Relaxed structures from a DFT study of Ge on Si's site in Si2CN4 (Aea2)

They can include metastable forms and reference structures, such as a clean host or a free molecule. Learned potentials proposed many of the starting structures, and made any amorphous part.

A periodic cell (C12GeN48Si23), relaxed in r2SCAN:
84
Lattice="10.9346 0 0 5.4673 -6.963 -7.2743 5.4673 6.963 -7.2743" pbc="T T T"
C 16.381 0.021 -14.326
C 10.876 -0.055 -14.231
N 13.805 -1.183 -11.884
N 19.285 -1.196 -11.892
C 19.129 0 -11.894
C 13.672 0.014 -11.842
N 18.964 1.192 -11.832
N 13.536 1.209 -11.735
Si 7.697 -4.175 -9.737
Si 13.148 -4.135 -9.709
Si 10.407 -2.805 -9.71
Si 15.88 -2.835 -9.727
Si 11.47 2.833 -9.718
Si 16.943 2.785 -9.722
Si 8.72 4.125 -9.697
Si 14.222 4.158 -9.705
C 10.929 0.017 -9.47
C 16.433 -0.036 -9.465
N 16.562 1.161 -9.463
N 10.763 -1.178 -9.44
N 16.307 -1.235 -9.403
N 11.09 1.211 -9.44
N 17.076 -3.88 -9.056
N 11.633 -3.767 -8.961
N 8.891 -3.187 -8.967
N 14.373 -3.177 -8.955
N 7.521 3.13 -8.959
N 12.984 3.202 -8.972
N 15.726 3.744 -8.968
N 10.25 3.797 -8.966
Ge 5.955 -4.201 -7.26
Si 11.474 -4.13 -7.284
Si 8.746 -2.837 -7.285
Si 14.174 -2.777 -7.287
Si 7.687 2.785 -7.281
Si 13.146 2.845 -7.297
Si 15.902 4.103 -7.298
Si 10.403 4.16 -7.291
N 13.668 -1.181 -7.072
C 13.608 0.024 -7.076
N 5.438 5.712 -7.087
N 11.052 -5.745 -7.021
N 8.275 -1.235 -7.015
C 8.194 -0.031 -7.038
N 8.106 1.172 -6.998
N 13.534 1.225 -7.023
N 10.769 5.787 -7.024
N 5.351 -5.828 -6.722
N 14.375 3.805 -6.55
N 7.605 -3.872 -6.514
N 12.999 -3.803 -6.541
N 10.276 -3.132 -6.542
N 15.691 -3.021 -6.511
N 6.164 3.12 -6.535
N 11.633 3.204 -6.546
N 8.888 3.787 -6.546
Si 13.14 -4.151 -4.861
Si 10.42 -2.797 -4.857
Si 11.476 2.834 -4.872
Si 8.738 4.161 -4.873
Si 14.218 4.15 -4.873
Si 7.693 -4.146 -4.825
Si 4.924 -2.774 -4.824
Si 6.014 2.822 -4.848
N 10.822 -1.182 -4.57
C 10.945 0.017 -4.622
N 11.065 1.216 -4.614
C 5.455 0.023 -4.522
N 5.632 1.214 -4.523
N 5.271 -1.167 -4.449
N 6.157 -3.766 -4.123
N 11.62 -3.794 -4.119
N 3.412 -3.183 -4.099
N 8.899 -3.139 -4.11
N 7.532 3.188 -4.112
N 13.008 3.162 -4.136
N 4.799 3.809 -4.118
N 10.26 3.817 -4.135
C 2.737 -0.026 -2.188
C 8.234 0.011 -2.177
N 2.637 1.176 -2.168
N 8.054 1.203 -2.174
N 2.832 -1.227 -2.142
N 8.416 -1.18 -2.117

A periodic cell (C12GeN48Si23, charge +2), relaxed in r2SCAN:
84
Lattice="10.9346 0 0 5.4673 -6.963 -7.2743 5.4673 6.963 -7.2743" pbc="T T T"
C 16.425 -0.004 -14.292
N 19.198 1.249 -11.983
C 19.15 0.049 -11.88
N 13.981 -1.195 -11.841
C 13.678 -0.029 -11.808
N 19.12 -1.151 -11.728
N 13.368 1.137 -11.722
N 17.083 3.028 -11.352
N 10.224 -3.032 -11.328
Si 7.822 -4.335 -9.754
Si 13.073 -4.157 -9.688
Si 15.821 -2.955 -9.719
Si 16.93 2.625 -9.681
Si 11.469 2.83 -9.662
Si 14.229 4.143 -9.697
Si 10.354 -2.758 -9.633
Si 8.686 4.039 -9.609
N 16.58 0.941 -9.46
C 16.558 -0.263 -9.404
C 10.891 0.024 -9.36
N 11.178 1.19 -9.42
N 16.547 -1.49 -9.29
N 10.601 -1.144 -9.238
N 17.022 -4.27 -8.992
N 11.586 -3.745 -8.922
N 8.827 -3.239 -8.902
N 14.348 -3.231 -8.915
N 7.507 2.987 -8.914
N 12.98 3.247 -8.931
N 10.23 3.748 -8.908
N 15.735 3.68 -8.95
N 16.366 -5.434 -8.13
N 16.337 6.082 -7.608
Si 14.107 -2.688 -7.282
Si 13.2 2.933 -7.257
Si 15.898 4.237 -7.347
Si 11.467 -4.143 -7.248
Si 8.749 -2.827 -7.228
N 13.723 -1.058 -7.196
Si 7.643 2.777 -7.21
Si 10.412 4.137 -7.244
Ge 5.964 -3.936 -7.096
C 13.719 0.147 -7.094
N 11.171 -5.778 -6.972
N 8.239 -1.243 -6.952
N 13.726 1.347 -6.956
N 10.746 5.772 -7.008
C 8.05 -0.047 -6.916
N 7.818 1.135 -6.816
N 12.963 -3.69 -6.496
N 10.249 -3.185 -6.492
N 11.667 3.191 -6.502
N 6.174 3.4 -6.488
N 8.906 3.718 -6.503
N 14.384 4.021 -6.531
N 7.609 -3.893 -6.441
N 15.614 -2.933 -6.406
Si 11.502 2.742 -4.857
Si 13.158 -4.13 -4.842
Si 10.435 -2.887 -4.806
Si 5.947 2.952 -4.83
Si 8.742 4.113 -4.841
Si 14.172 4.251 -4.811
Si 7.666 -4.185 -4.74
Si 4.892 -2.663 -4.685
N 5.485 1.331 -4.679
C 11.029 -0.089 -4.584
N 11.203 1.108 -4.578
N 10.873 -1.282 -4.509
C 5.374 0.141 -4.542
N 5.249 -1.053 -4.358
N 6.13 -3.724 -4.074
N 8.91 -3.223 -4.073
N 13.009 3.149 -4.086
N 7.476 3.226 -4.076
N 10.239 3.657 -4.09
N 3.37 -3.119 -4.03
N 2.794 1.048 -2.263
N 8.512 -1.171 -2.186
C 8.193 -0.007 -2.225
N 7.905 1.163 -2.205
C 2.791 -0.156 -2.129
N 2.759 -1.338 -1.922
C 10.993 0.239 -0.715

A periodic cell (C12GeN48Si23, charge -2), relaxed in r2SCAN:
84
Lattice="10.9346 0 0 5.4673 -6.963 -7.2743 5.4673 6.963 -7.2743" pbc="T T T"
C 16.364 0.029 -14.377
C 10.88 -0.404 -13.314
N 10.926 0.382 -12.422
N 13.79 -1.149 -11.965
N 19.201 -1.221 -11.853
C 19.043 -0.025 -11.906
C 13.712 0.051 -11.859
N 18.791 1.153 -11.89
N 13.693 1.248 -11.686
Si 7.655 -4.121 -9.765
Si 13.159 -4.102 -9.74
Si 10.404 -2.793 -9.743
Si 15.895 -2.772 -9.742
Si 11.493 2.828 -9.734
Si 16.925 2.882 -9.734
Si 8.746 4.141 -9.742
Si 14.213 4.188 -9.731
N 10.751 -1.162 -9.479
N 16.141 -1.108 -9.498
C 10.943 0.028 -9.49
C 16.338 0.077 -9.505
N 11.129 1.216 -9.372
N 16.518 1.271 -9.449
N 17.121 -3.698 -9.091
N 11.641 -3.744 -8.996
N 8.909 -3.204 -8.996
N 14.371 -3.147 -8.991
N 7.521 3.187 -8.984
N 13.009 3.195 -8.981
N 10.264 3.802 -8.987
N 15.732 3.866 -8.983
Ge 5.859 -4.663 -7.359
Si 11.467 -4.108 -7.321
Si 8.692 -2.885 -7.306
Si 14.229 -2.81 -7.295
Si 7.665 2.799 -7.311
Si 13.157 2.839 -7.306
Si 10.402 4.158 -7.315
Si 15.907 4.231 -7.295
N 11.04 -5.737 -7.111
N 8.294 -1.234 -7.091
N 13.731 -1.191 -7.086
C 8.174 -0.036 -7.106
C 13.629 0.009 -7.083
N 8.056 1.17 -7.066
N 5.369 5.811 -7.066
N 13.513 1.211 -7.018
N 10.747 5.795 -7.045
N 12.985 -3.796 -6.57
N 10.267 -3.124 -6.577
N 15.706 -3.131 -6.555
N 6.148 3.135 -6.57
N 11.632 3.209 -6.568
N 8.888 3.779 -6.573
N 14.373 3.8 -6.572
N 7.577 -3.897 -6.544
Si 7.704 -4.151 -4.882
Si 13.133 -4.153 -4.889
Si 4.95 -2.846 -4.914
Si 10.403 -2.773 -4.897
Si 6.007 2.816 -4.89
Si 11.465 2.87 -4.885
Si 8.728 4.194 -4.907
Si 14.21 4.152 -4.904
N 10.786 -1.14 -4.655
C 10.902 0.059 -4.671
N 5.253 -1.189 -4.589
C 5.457 -0.003 -4.614
N 5.652 1.192 -4.572
N 11.004 1.26 -4.633
N 13.021 3.133 -4.191
N 10.254 3.876 -4.169
N 6.195 -3.749 -4.117
N 11.63 -3.722 -4.137
N 3.443 -3.237 -4.122
N 8.899 -3.11 -4.134
N 7.527 3.203 -4.147
N 4.793 3.802 -4.147
N 2.926 -1.186 -2.253
C 2.72 0.005 -2.253
N 8.282 -1.167 -2.201
C 8.181 0.034 -2.222
N 2.523 1.192 -2.208
N 8.052 1.232 -2.194

A periodic cell (C12GeN48Si23, charge -1, atomic moments summing to 0.7 μB), relaxed in r2SCAN:
84
Lattice="10.9346 0 0 5.4673 -6.963 -7.2743 5.4673 6.963 -7.2743" pbc="T T T"
C 16.37 0.029 -14.348
C 10.94 -0.19 -13.7
N 10.994 0.922 -13.219
N 13.753 -1.17 -11.95
N 19.39 -1.177 -11.894
C 19.115 -0.003 -11.91
N 18.813 1.162 -11.862
C 13.687 0.029 -11.832
N 13.63 1.223 -11.647
Si 7.677 -4.129 -9.755
Si 13.173 -4.117 -9.717
Si 10.422 -2.814 -9.727
Si 15.895 -2.779 -9.73
Si 11.492 2.838 -9.712
Si 16.943 2.861 -9.725
Si 8.748 4.134 -9.717
Si 14.217 4.174 -9.711
N 10.747 -1.172 -9.493
N 16.179 -1.129 -9.476
C 10.939 0.019 -9.496
C 16.364 0.058 -9.497
N 16.54 1.251 -9.453
N 11.122 1.21 -9.428
N 17.133 -3.709 -9.078
N 11.656 -3.754 -8.975
N 8.921 -3.21 -8.981
N 14.38 -3.147 -8.975
N 7.53 3.168 -8.966
N 13.01 3.185 -8.962
N 10.267 3.804 -8.964
N 15.739 3.83 -8.972
Ge 5.904 -4.495 -7.287
Si 11.47 -4.112 -7.303
Si 8.698 -2.894 -7.296
Si 14.221 -2.814 -7.288
Si 7.698 2.769 -7.3
Si 13.162 2.833 -7.289
Si 15.923 4.123 -7.284
Si 10.409 4.161 -7.293
N 11.065 -5.74 -7.078
N 8.244 -1.267 -7.057
N 13.774 -1.192 -7.055
C 8.189 -0.062 -7.094
C 13.649 0.006 -7.058
N 8.137 1.147 -7.076
N 13.512 1.205 -6.999
N 5.463 5.693 -7.002
N 10.732 5.799 -7.013
N 10.259 -3.134 -6.554
N 6.169 3.068 -6.55
N 11.643 3.209 -6.554
N 8.895 3.773 -6.556
N 14.39 3.793 -6.556
N 7.583 -3.931 -6.519
N 12.987 -3.793 -6.548
N 15.702 -3.151 -6.521
Si 13.136 -4.148 -4.871
Si 4.948 -2.846 -4.866
Si 10.411 -2.767 -4.878
Si 6.031 2.786 -4.857
Si 11.475 2.881 -4.871
Si 14.242 4.15 -4.888
Si 8.73 4.176 -4.891
Si 7.708 -4.16 -4.838
C 10.921 0.067 -4.65
N 5.227 -1.194 -4.579
N 10.769 -1.129 -4.649
C 5.469 -0.016 -4.579
N 11.067 1.262 -4.595
N 5.703 1.168 -4.507
N 13.021 3.183 -4.165
N 10.26 3.88 -4.153
N 6.199 -3.749 -4.095
N 11.637 -3.723 -4.122
N 3.439 -3.23 -4.102
N 8.908 -3.124 -4.117
N 7.546 3.179 -4.124
N 4.815 3.781 -4.132
C 2.722 -0.005 -2.252
N 2.902 -1.199 -2.226
N 8.34 -1.173 -2.151
C 8.213 0.025 -2.186
N 2.535 1.185 -2.222
N 8.077 1.223 -2.158

A periodic cell (C12GeN48Si23, charge -2), relaxed in r2SCAN:
84
Lattice="10.9346 0 0 5.4673 -6.963 -7.2743 5.4673 6.963 -7.2743" pbc="T T T"
C 16.368 0.062 -14.343
N 19.285 -1.174 -11.864
C 19.109 0.018 -11.918
N 18.918 1.206 -11.906
N 13.901 -1.093 -11.838
C 13.642 0.088 -11.801
N 13.393 1.262 -11.679
Si 7.688 -4.224 -9.758
Si 13.146 -4.075 -9.67
Si 10.359 -2.794 -9.694
Si 16.891 2.752 -9.691
Si 11.413 2.885 -9.715
Si 8.657 4.126 -9.663
Si 14.19 4.178 -9.681
Si 15.936 -2.931 -9.636
N 10.631 -1.134 -9.491
C 16.46 -0.095 -9.458
C 10.868 0.049 -9.498
N 16.525 1.117 -9.455
N 11.095 1.234 -9.453
N 16.404 -1.297 -9.415
N 17.101 -4.018 -9.043
N 11.623 -3.698 -8.937
N 8.867 -3.23 -8.948
N 14.385 -3.166 -8.911
N 7.468 3.114 -8.917
N 12.923 3.261 -8.947
N 15.681 3.722 -8.934
N 10.18 3.793 -8.916
N 13.321 -1.129 -7.395
N 6.941 -6.493 -7.327
Si 11.46 -4.068 -7.262
Si 8.659 -2.875 -7.268
Si 14.155 -2.639 -7.256
Si 13.084 2.875 -7.277
Si 15.869 4.101 -7.255
Si 10.343 4.199 -7.262
Ge 5.828 -4.703 -7.201
C 13.388 0.061 -7.215
Si 7.659 2.786 -7.233
N 8.333 -1.205 -7.088
C 6.189 6.515 -7.144
N 11.105 -5.714 -7.045
C 8.232 -0.01 -7.043
N 13.432 1.253 -7
N 10.715 5.832 -7.04
N 8.16 1.198 -6.945
N 5.31 5.677 -6.89
N 7.503 -3.812 -6.495
N 12.964 -3.707 -6.511
N 10.221 -3.136 -6.518
N 6.124 3.071 -6.505
N 11.577 3.251 -6.522
N 8.833 3.843 -6.5
N 14.33 3.795 -6.535
N 15.584 -2.551 -6.447
Si 13.113 -4.111 -4.854
Si 11.444 2.857 -4.85
Si 14.19 4.166 -4.867
Si 7.593 -4.073 -4.842
Si 10.369 -2.806 -4.836
Si 4.837 -2.637 -4.815
Si 6.006 2.831 -4.81
Si 8.731 4.226 -4.816
N 11.081 1.21 -4.659
N 10.782 -1.182 -4.561
C 10.931 0.015 -4.635
N 5.756 1.206 -4.482
C 5.444 0.053 -4.324
N 11.577 -3.805 -4.089
N 6.082 -3.67 -4.098
N 8.849 -3.122 -4.082
N 5.157 -1.097 -4.094
N 12.971 3.206 -4.144
N 7.502 3.276 -4.068
N 4.759 3.79 -4.096
N 10.23 3.798 -4.078
N 3.362 -3.183 -4.045
N 2.831 1.148 -2.541
C 2.787 -0.038 -2.324
C 8.221 0.049 -2.176
N 7.99 1.232 -2.184
N 2.767 -1.229 -2.116
N 8.449 -1.136 -2.12

A periodic cell (C12GeN48Si23, charge -2), relaxed in r2SCAN:
84
Lattice="10.9346 0 0 5.4673 -6.963 -7.2743 5.4673 6.963 -7.2743" pbc="T T T"
C 16.452 0.027 -14.323
N 19.326 -1.203 -11.868
C 13.724 0.073 -11.878
N 13.914 -1.12 -11.847
C 19.135 -0.012 -11.84
N 13.543 1.261 -11.834
N 18.903 1.164 -11.684
Si 13.176 -4.172 -9.744
Si 7.727 -4.131 -9.714
Si 15.941 -2.881 -9.674
Si 10.464 -2.823 -9.715
Si 11.517 2.831 -9.717
Si 16.972 2.802 -9.682
Si 8.782 4.143 -9.703
Si 14.252 4.134 -9.679
N 10.878 -1.195 -9.492
C 10.987 0.005 -9.511
N 11.094 1.207 -9.474
N 16.242 -1.218 -9.399
C 16.426 -0.027 -9.429
N 16.598 1.172 -9.399
N 17.153 -3.853 -9.032
N 11.679 -3.79 -8.952
N 14.412 -3.281 -8.956
N 8.954 -3.153 -8.962
N 7.567 3.173 -8.951
N 13.035 3.131 -8.949
N 10.303 3.794 -8.949
N 15.76 3.772 -8.938
Si 11.515 -4.12 -7.264
Si 14.272 -2.901 -7.272
Si 8.799 -2.771 -7.28
Si 13.171 2.771 -7.267
Si 7.723 2.873 -7.266
Si 10.464 4.169 -7.278
Si 15.912 4.202 -7.263
Ge 6.025 -4.675 -7.218
N 14.664 -6.241 -7.127
N 13.813 -1.252 -7.145
N 8.541 -1.093 -7.147
C 13.652 -0.062 -7.091
C 8.324 0.084 -7.065
N 11.056 -5.734 -7.006
N 13.473 1.133 -6.988
N 10.897 5.786 -7.033
C 15.38 6.74 -7.047
N 8.126 1.27 -6.928
N 5.286 5.792 -6.924
N 13.011 -3.797 -6.494
N 7.639 -3.659 -6.486
N 15.748 -3.186 -6.521
N 10.342 -3.097 -6.535
N 6.209 3.215 -6.543
N 11.654 3.172 -6.529
N 14.397 3.722 -6.537
N 8.936 3.866 -6.535
Si 7.736 -4.056 -4.872
Si 4.969 -2.817 -4.894
Si 6.052 2.848 -4.88
Si 14.25 4.14 -4.881
Si 8.785 4.217 -4.852
Si 13.179 -4.176 -4.83
Si 10.472 -2.796 -4.842
Si 11.511 2.848 -4.84
C 5.485 0.023 -4.654
N 5.686 1.213 -4.665
N 5.272 -1.162 -4.588
N 10.868 -1.173 -4.553
C 10.986 0.027 -4.596
N 11.102 1.225 -4.58
N 11.665 -3.783 -4.082
N 6.216 -3.724 -4.096
N 3.471 -3.205 -4.088
N 8.966 -3.142 -4.076
N 13.049 3.169 -4.13
N 7.552 3.251 -4.125
N 4.822 3.779 -4.111
N 10.295 3.83 -4.113
N 7.931 1.122 -2.487
C 8.16 -0.043 -2.296
N 2.947 -1.192 -2.16
C 2.833 0.009 -2.215
N 2.74 1.21 -2.222
N 8.339 -1.227 -2.131

A periodic cell (C24GeN96Si47), relaxed in r2SCAN:
168
Lattice="0 -13.9259 0 0 0 -14.5487 10.9346 -6.963 -7.2743" pbc="T T T"
N 10.887 -8.235 -21.63
C 10.871 -7.038 -21.511
N 10.825 -19.772 -21.29
N 10.207 -16.983 -21.039
Si 7.66 -18.072 -19.388
Si 10.383 -16.718 -19.36
Si 8.732 -9.78 -19.403
N 8.35 -8.155 -19.161
C 8.186 -6.961 -19.16
C 10.912 -13.917 -19.071
N 8.015 -5.77 -19.098
N 10.747 -15.109 -19.01
N 10.247 -10.128 -18.65
N 8.869 -17.104 -18.628
N 7.516 -10.752 -18.65
Si 8.715 -16.75 -16.955
Si 7.669 -11.111 -16.973
Si 4.929 -9.793 -16.973
Si 10.401 -9.777 -16.971
Si 5.989 -4.157 -16.968
N 8.333 -15.127 -16.68
C 8.187 -13.932 -16.72
N 8.038 -12.736 -16.698
N 5.294 -8.169 -16.697
N 10.769 -8.153 -16.699
C 5.453 -6.974 -16.729
C 10.926 -6.958 -16.731
N 5.61 -5.78 -16.699
N 7.501 -17.726 -16.216
N 10.238 -17.102 -16.221
N 6.151 -10.757 -16.225
N 3.414 -10.164 -16.226
N 8.886 -10.141 -16.225
N 4.769 -3.193 -16.217
Si 7.659 -18.081 -14.542
Si 4.925 -16.755 -14.543
Si 10.395 -16.75 -14.545
Ge 0.481 -11.175 -14.523
Si 6.002 -11.117 -14.548
Si 3.272 -9.816 -14.545
Si 8.732 -9.79 -14.547
Si 2.202 -4.184 -14.541
N 5.291 -15.128 -14.278
N 10.774 -15.127 -14.278
C 5.455 -13.933 -14.308
C 10.931 -13.933 -14.311
N 5.615 -12.739 -14.277
N 2.85 -8.203 -14.274
N 8.351 -8.168 -14.271
C 2.722 -7.004 -14.305
C 8.194 -6.973 -14.301
N 2.589 -5.806 -14.272
N 8.036 -5.778 -14.269
N 6.145 -17.719 -13.793
N 8.876 -17.107 -13.802
N 2.118 -10.829 -13.769
N 7.518 -10.765 -13.8
N 4.796 -10.135 -13.801
N 10.247 -10.146 -13.799
N 0.68 -3.852 -13.794
N 3.411 -3.198 -13.797
Si 8.723 -16.751 -12.127
Si 2.213 -11.126 -12.086
Si 7.668 -11.115 -12.122
Si 4.938 -9.783 -12.123
Si 10.407 -9.796 -12.122
Si 0.526 -4.154 -12.108
Si 5.992 -4.148 -12.116
Si 3.259 -2.827 -12.123
N 2.878 -15.131 -11.856
C 8.198 -13.932 -11.88
N 5.311 -8.16 -11.851
N 10.792 -8.176 -11.851
C 5.465 -6.965 -11.879
N 8.355 -15.127 -11.849
C 2.725 -13.935 -11.837
N 8.042 -12.738 -11.848
N 0.139 -5.761 -11.783
N 5.619 -5.771 -11.844
N 2.572 -12.742 -11.749
N 7.508 -17.715 -11.37
N 10.239 -17.114 -11.39
N 6.153 -10.754 -11.375
N 0.681 -10.741 -11.377
N 3.425 -10.136 -11.365
N 8.888 -10.147 -11.379
N 2.044 -3.793 -11.37
N 4.775 -3.177 -11.371
Si 7.666 -18.081 -9.695
Si 10.396 -16.779 -9.714
Si 4.934 -16.745 -9.695
Si 0.522 -11.103 -9.7
Si 5.993 -11.106 -9.699
Si 3.262 -9.777 -9.693
Si 8.738 -9.795 -9.702
Si 2.201 -4.144 -9.694
C 5.464 -13.926 -9.46
C 8.218 -6.973 -9.457
N 10.816 -15.173 -9.417
N 5.308 -15.121 -9.431
N 0.146 -12.727 -9.427
N 5.621 -12.731 -9.429
N 2.888 -8.155 -9.419
N 8.397 -8.165 -9.416
C 2.732 -6.96 -9.45
N 2.577 -5.765 -9.418
N 8.041 -5.781 -9.44
N 2.039 -10.744 -8.951
N 7.506 -10.742 -8.952
N 10.241 -10.201 -8.956
N 6.152 -17.715 -8.946
N 8.889 -17.12 -8.939
N 4.777 -10.138 -8.949
N 0.685 -3.785 -8.95
N 3.419 -3.175 -8.947
Si 8.699 -16.722 -7.27
Si 2.197 -11.109 -7.277
Si 7.661 -11.094 -7.277
Si 4.931 -9.779 -7.275
Si 10.416 -9.84 -7.285
Si 0.528 -4.151 -7.276
Si 5.989 -4.144 -7.269
Si 3.26 -2.819 -7.271
C 8.139 -13.915 -7.06
N 2.881 -15.123 -7.002
N 8.245 -15.114 -7.049
C 2.727 -13.928 -7.038
N 2.573 -12.733 -7.013
N 8.019 -12.718 -7.013
N 5.297 -8.155 -7.005
C 5.454 -6.96 -7.034
N 0.155 -5.775 -7.01
N 5.609 -5.766 -7.003
N 7.503 -17.719 -6.518
N 0.68 -10.758 -6.528
N 6.151 -10.737 -6.522
N 3.416 -10.142 -6.531
N 8.892 -10.14 -6.531
N 2.044 -3.794 -6.528
N 4.773 -3.173 -6.519
Si 0.527 -11.123 -4.854
Si 3.263 -9.793 -4.854
Si 2.2 -4.16 -4.854
Si 4.926 -16.747 -4.841
Si 5.999 -11.109 -4.849
N 5.296 -15.121 -4.573
C 5.459 -13.927 -4.61
N 0.158 -12.748 -4.587
N 5.62 -12.733 -4.586
N 2.88 -8.173 -4.579
C 2.729 -6.978 -4.615
N 2.578 -5.783 -4.589
C 0.007 -0.017 -4.613
N 6.142 -17.716 -4.094
N 2.053 -10.776 -4.117
N 4.778 -10.145 -4.102
N 0.684 -3.815 -4.103
N 3.411 -3.191 -4.097
Si 2.216 -11.147 -2.445
Si 0.532 -4.191 -2.431
Si 3.253 -2.85 -2.418
C 2.736 -13.961 -2.182
N 2.611 -12.761 -2.154
C 0.026 -7.014 -2.186
N 0.175 -5.819 -2.167
N 2.865 -15.157 -2.144
N 0.665 -10.845 -1.763
N 2.044 -3.832 -1.673

A periodic cell (C24GeN96Si47, charge -2), relaxed in r2SCAN:
168
Lattice="0 -13.9259 0 0 0 -14.5487 10.9346 -6.963 -7.2743" pbc="T T T"
N 10.813 -8.138 -21.584
N 10.231 -17.097 -21.062
C 10.875 -7.413 -20.539
N 10.929 -20.586 -19.621
Si 7.664 -18.109 -19.405
Si 10.414 -16.797 -19.422
Si 8.723 -9.8 -19.411
C 8.108 -7.014 -19.152
N 10.728 -15.148 -19.069
C 10.913 -13.959 -19.113
N 8.24 -8.214 -19.103
N 7.876 -5.832 -19.128
N 7.524 -10.804 -18.657
N 10.24 -10.152 -18.658
N 8.896 -17.181 -18.635
Si 8.74 -16.782 -16.983
Si 7.675 -11.133 -16.98
Si 4.936 -9.796 -16.968
Si 10.399 -9.766 -16.993
Si 5.992 -4.15 -16.977
N 8.349 -15.152 -16.722
C 8.2 -13.956 -16.741
N 8.048 -12.759 -16.696
N 5.315 -8.166 -16.705
N 10.749 -8.148 -16.695
C 5.463 -6.971 -16.736
N 5.609 -5.773 -16.705
N 7.506 -17.728 -16.222
N 10.251 -17.119 -16.225
N 6.166 -10.761 -16.229
N 3.438 -10.174 -16.231
N 8.889 -10.156 -16.233
N 4.775 -3.184 -16.225
Si 10.399 -16.749 -14.559
Ge 0.391 -11.672 -14.583
Si 8.732 -9.786 -14.562
Si 7.66 -18.07 -14.549
Si 4.917 -16.752 -14.549
Si 5.998 -11.103 -14.549
Si 3.216 -9.868 -14.538
Si 2.188 -4.189 -14.549
N 5.289 -15.123 -14.287
N 10.758 -15.112 -14.301
C 5.455 -13.928 -14.316
C 10.921 -13.918 -14.329
N 5.633 -12.736 -14.288
N 2.851 -8.215 -14.309
N 8.348 -8.161 -14.297
C 2.715 -7.019 -14.338
C 8.191 -6.966 -14.318
N 2.591 -5.814 -14.314
N 8.03 -5.772 -14.274
N 6.149 -17.707 -13.8
N 8.882 -17.104 -13.81
N 2.106 -10.887 -13.781
N 7.521 -10.752 -13.805
N 4.796 -10.123 -13.815
N 10.246 -10.131 -13.804
N 0.669 -3.858 -13.811
N 3.41 -3.205 -13.803
Si 8.732 -16.733 -12.133
Si 2.227 -11.15 -12.123
Si 7.672 -11.091 -12.125
Si 4.928 -9.772 -12.14
Si 10.401 -9.762 -12.127
Si 0.517 -4.18 -12.133
Si 5.994 -4.131 -12.122
Si 3.244 -2.805 -12.136
C 10.919 -20.863 -11.903
N 2.899 -15.109 -11.884
N 8.322 -15.11 -11.894
C 8.184 -13.914 -11.903
N 8.041 -12.718 -11.859
N 5.327 -8.145 -11.874
N 10.765 -8.134 -11.88
C 5.474 -6.951 -11.894
N 5.624 -5.755 -11.853
C 2.792 -13.907 -11.809
N 0.157 -5.798 -11.806
N 2.759 -12.709 -11.659
N 7.511 -17.696 -11.379
N 10.245 -17.061 -11.397
N 0.72 -10.749 -11.358
N 6.157 -10.734 -11.382
N 3.426 -10.104 -11.377
N 8.891 -10.129 -11.376
N 2.036 -3.787 -11.381
N 4.768 -3.17 -11.381
Si 7.674 -18.055 -9.697
Si 4.928 -16.734 -9.708
Si 10.418 -16.742 -9.691
Si 0.548 -11.123 -9.704
Si 6.006 -11.095 -9.707
Si 3.271 -9.77 -9.708
Si 8.736 -9.766 -9.691
Si 2.194 -4.133 -9.708
N 10.681 -15.078 -9.465
C 5.46 -13.913 -9.473
C 10.875 -13.893 -9.478
N 8.28 -8.158 -9.469
C 8.165 -6.958 -9.479
N 8.018 -5.763 -9.45
N 5.293 -15.106 -9.445
C 0.006 -13.919 -9.445
N 5.63 -12.721 -9.438
N 2.908 -8.14 -9.412
C 2.742 -6.947 -9.449
N 2.58 -5.752 -9.418
N 0.197 -12.734 -9.327
N 6.148 -17.695 -8.958
N 8.89 -17.11 -8.95
N 7.522 -10.755 -8.957
N 4.792 -10.128 -8.957
N 0.683 -3.773 -8.956
N 3.413 -3.162 -8.956
N 2.058 -10.73 -8.944
N 10.249 -10.101 -8.949
Si 8.759 -16.767 -7.256
Si 2.208 -11.09 -7.275
Si 7.682 -11.121 -7.279
Si 4.951 -9.778 -7.283
Si 10.427 -9.723 -7.257
Si 0.527 -4.133 -7.283
Si 5.995 -4.136 -7.282
Si 3.26 -2.81 -7.279
C 8.15 -13.952 -7.062
C 5.456 -6.956 -7.055
N 2.884 -15.111 -7.007
N 8.27 -15.148 -7.044
C 2.734 -13.913 -7.035
N 8.009 -12.752 -7.022
N 2.588 -12.718 -7.001
N 5.317 -8.153 -7.012
N 0.148 -5.76 -7.022
N 5.582 -5.758 -7.042
N 7.502 -17.737 -6.529
N 6.16 -10.75 -6.531
N 0.693 -10.729 -6.529
N 8.892 -10.171 -6.527
N 3.437 -10.127 -6.538
N 2.041 -3.779 -6.53
N 4.773 -3.17 -6.53
Si 4.932 -16.75 -4.851
Si 6.004 -11.111 -4.856
Si 3.285 -9.781 -4.862
Si 2.192 -4.138 -4.85
Si 0.536 -11.077 -4.845
N 5.289 -15.119 -4.594
C 5.442 -13.925 -4.624
N 0.135 -12.706 -4.607
N 5.59 -12.729 -4.596
N 2.901 -8.154 -4.594
C 2.729 -6.962 -4.623
N 2.554 -5.769 -4.598
N 6.151 -17.701 -4.098
N 2.081 -10.763 -4.146
N 4.8 -10.127 -4.108
N 0.685 -3.763 -4.102
N 3.419 -3.188 -4.102
Si 2.186 -11.092 -2.447
Si 0.515 -4.12 -2.417
Si 3.256 -2.818 -2.423
N 2.917 -15.119 -2.187
C 2.723 -13.926 -2.21
N 2.55 -12.737 -2.192
N 0.116 -5.734 -2.169
N 0.709 -10.709 -1.772
N 2.044 -3.794 -1.678
